Computed properties of AgCuAlGaSe2Te2 (P2)

AgCuAlGaSe2Te2 was modelled from AgCuGa2Se2Te2 (C2) by making a 2 + 2 superlattice of Ga and Al (010) planes (on the ordered crystal's own axes).

Structure relaxed by HSE06 in the program VASP. Relaxed separately: r2SCAN (VASP) and the machine-learned potential PET-OMat-S+D3(BJ).

Computing times, on virtual CPUs of a shared AMD EPYC server
Method | k-points | One run
HSE06 (VASP) | 2×2×1 | not given
r2SCAN (VASP) | 5×4×2 | not given
TASK (GPAW) | 5×4×2 | 7.9 min on 8 CPUs
PET-OMat-S+D3(BJ) | n/a | under 1 s on 1 CPU
One run is the wall time to compute the 16-atom cell from scratch, at fixed geometry with those k-points, plus any analysis of its bands, orbitals and charges, which differs between methods. Semilocal runs correct the energies, forces and stresses of HSE06 (VASP) for a coarse k-mesh, and a single run's time leaves them out.

Spin-orbit coupling is left out of the properties listed below, though the crystal holds Te. The HSE06 k-mesh is coarse, which can put its gap about 0.1 eV off.

Band gap (eV): HSE06 gives 1.56, r2SCAN gives 0.92
Formation energy (eV/atom): HSE06 gives −0.561, r2SCAN gives −0.494, PET-OMat-S+D3(BJ) gives −0.337
Volume per atom (Å³): HSE06 gives 26.35, r2SCAN gives 26.01, PET-OMat-S+D3(BJ) gives 25.64
Bulk modulus (GPa): PET-OMat-S+D3(BJ) gives 56

In HSE06 the gap is direct in this ordered cell. PBEsol in the program VASP disagrees on the band gap, giving 0.45 eV.

At 0 K, PET-OMat-S+D3(BJ) finds no imaginary vibration in a supercell of 64 atoms.

The crystal is monoclinic (P2). Its primitive cell in extended XYZ format, in Å:
16
Lattice="0.0467 -5.9799 0 -6.0869 -0.0052 0 0 0 -11.5822" pbc="T T T"
Cu -3.043 -0.003 -8.481
Cu 0.023 -2.99 -2.653
Al -3.02 -2.993 -0.009
Al 0.023 -2.99 -8.485
Ga 0 0 -5.775
Ga -3.043 -0.003 -2.725
Se -1.335 -4.559 -7.216
Se -4.406 -1.576 -1.394
Se -4.705 -1.426 -7.216
Se -1.635 -4.409 -1.394
Ag -3.02 -2.993 -5.857
Ag 0 0 -0.021
Te -4.461 -4.44 -9.964
Te -1.442 -1.484 -4.176
Te -1.58 -1.545 -9.964
Te -4.598 -4.501 -4.176